Relaxed structures: Sn5Zn3O8

In Sn5Zn3O8, every Zn atom was replaced by Mg, Cu or Cd. Each began in the structure of Sn5Zn3O8, and the atoms and the lattice relaxed within its symmetry.

Sn5Cd3O8 (P4mm), held on the lattice of Sn5Zn3O8, relaxed in rev-vdW-DF2 (VASP):
{"group": "P4mm", "cell": {"a": 3.9, "c": 18.196}, "sites": [["Cd", "1a", 0, 0, 0.4515], ["Cd", "1a", 0, 0, 0.8206], ["Cd", "1b", 0.5, 0.5, 0.5581], ["O", "2c", 0, 0.5, 0.2413], ["O", "2c", 0, 0.5, 0.5006], ["O", "2c", 0, 0.5, 0.7584], ["O", "2c", 0, 0.5, 0.9981], ["Sn", "1a", 0, 0, 0.0578], ["Sn", "1a", 0, 0, 0.2993], ["Sn", "1b", 0.5, 0.5, 0.1763], ["Sn", "1b", 0.5, 0.5, 0.7069], ["Sn", "1b", 0.5, 0.5, 0.9324]]}
